Computed properties of SnCdSeS (R-3m)

SnCdSeS was derived from SnGeTe2 (R-3m; itself made from GeTe by substitution) by replacing Te by S, then replacing Ge by Cd, then making a 2 + 2 superlattice of S and Se (0001) planes ({111} on the underlying cubic axes).

VASP relaxed the cell in PBEsol, with PBE PAW potentials (S, Se, Cd, Sn_d), a 450 eV cutoff, Gaussian smearing of 0.02 eV. A copy was also relaxed with the machine-learned potential PET-OMat-S.

Computing times, on virtual CPUs of a shared server
Method | k-points | One run
PBEsol (VASP) | 7×7×7 | 2.9 min on 1 CPU
PET-OMat-S | n/a | under 1 s on 1 CPU
One run is the wall time to compute the 8-atom cell from scratch, at fixed geometry with those k-points, plus any analysis of its bands, orbitals and charges, which differs between methods.

The formation energy's elemental references include the S8 molecule.

The crystal is trigonal (R-3m). Its primitive cell in POSCAR format:
SnCdSeS
1.0
4.0514 0 0
-2.0257 3.5086 0
2.0257 -1.1695 12.9981
Cd Sn Se S
2 2 2 2
Direct
0.0034 0.9966 0.9897
0.4966 0.5034 0.5103
0.25 0.75 0.25
0.75 0.25 0.75
0.6296 0.3704 0.1112
0.8704 0.1296 0.3888
0.1261 0.8739 0.6217
0.3739 0.6261 0.8783

Cd has 3 S at 2.75 and 3 Se at 2.82 Å.

At 0 K, PET-OMat-S finds it unstable, with imaginary vibration at the zone centre (down to 36i cm⁻¹).

Property | PBEsol | PET-OMat-S
Formation energy (eV/atom) | −0.460 | −0.450
Volume per atom (Å³) | 23.10 | 24.41
Bulk modulus (GPa) | n/a | 56

It has no band gap in PBEsol.